Tetragonal ZnTi4In5 from first principles

ZnTi4In5 was derived from MgZr4In5 (P4/mmm) by replacing Mg by Zn, then replacing Zr by Ti.

We optimised the atoms and lattice with plane-wave r2SCAN, keeping the symmetry. For comparison we relaxed it with the hybrid HSE06, PBEsol and the machine-learned potential MACE-MPA-0.

Computing times, on virtual CPUs of a shared AMD EPYC server
Method | k-points | One run
r2SCAN | 10×10×2 | 46 s on 1 CPU
PBEsol | 10×10×2 | 34 s on 1 CPU
HSE06 | 10×10×2 | 41 s on 6 CPUs
MACE-MPA-0 | n/a | under 1 s on 1 CPU
One run is the wall time to compute the 10-atom cell from scratch, at fixed geometry with those k-points, plus any analysis of its bands, orbitals and charges, which differs between methods.

A machine-learned potential finds that this structure, once disturbed, distorts and gains at least 29 meV per atom. HSE06 tends to make a metal's bands too wide and its moments too large, so a GGA is often nearer to measurement. The density of states is a broadened average over interpolated bands, and can be 20% or more from the value at the Fermi level itself.

The crystal is tetragonal (P4/mmm). Its primitive cell in fractional coordinates:
a, b, c = 2.998, 2.998, 21.261 Å; α, β, γ = 90°, 90°, 90°
Zn 0 0 0
Ti 0 0 0.2016
Ti 0 0 0.7984
Ti 0 0 0.3996
Ti 0 0 0.6004
In 0.5 0.5 0.5
In 0.5 0.5 0.1029
In 0.5 0.5 0.8971
In 0.5 0.5 0.301
In 0.5 0.5 0.699

Formation energy (eV/atom): r2SCAN gives −0.147, HSE06 gives −0.127, PBEsol gives −0.119, MACE-MPA-0 gives −0.080
Volume per atom (Å³): r2SCAN gives 19.12, HSE06 gives 19.16, PBEsol gives 18.64, MACE-MPA-0 gives 19.18
Density of states at E_F (states/eV per atom): r2SCAN gives 0.71, HSE06 gives 0.49, PBEsol gives 0.82
Highest phonon at Γ (cm⁻¹): PBEsol gives 235, MACE-MPA-0 gives 203

It has no band gap in r2SCAN, and the states at the Fermi level are mainly Ti d. It has none in HSE06 either.

At 0 K, PBEsol finds it unstable, with imaginary vibration at the zone centre (down to 39i cm⁻¹).